Relaxed structures: GeSb2Se4

In GeSb2Se4 at 4 GPa, every Se atom was replaced by S or Te. Each began in the structure of GeSb2Se4, and the atoms and the lattice relaxed at 4 GPa within its symmetry.

GeSb2S4 (I-4m2), at 4 GPa, relaxed in LDA (Quantum ESPRESSO):
{"group": "I-4m2", "cell": {"a": 5.295, "c": 10.412}, "sites": [["Ge", "2a", 0, 0, 0], ["S", "4e", 0, 0, 0.2453], ["S", "4f", 0, 0.5, 0.0071], ["Sb", "2b", 0, 0, 0.5], ["Sb", "2d", 0, 0.5, 0.75]]}

GeSb2Te4 (I-4m2), at 4 GPa, relaxed in LDA (Quantum ESPRESSO):
{"group": "I-4m2", "cell": {"a": 5.852, "c": 11.46}, "sites": [["Ge", "2a", 0, 0, 0], ["Sb", "2b", 0, 0, 0.5], ["Sb", "2d", 0, 0.5, 0.75], ["Te", "4e", 0, 0, 0.244], ["Te", "4f", 0, 0.5, 0.0136]]}
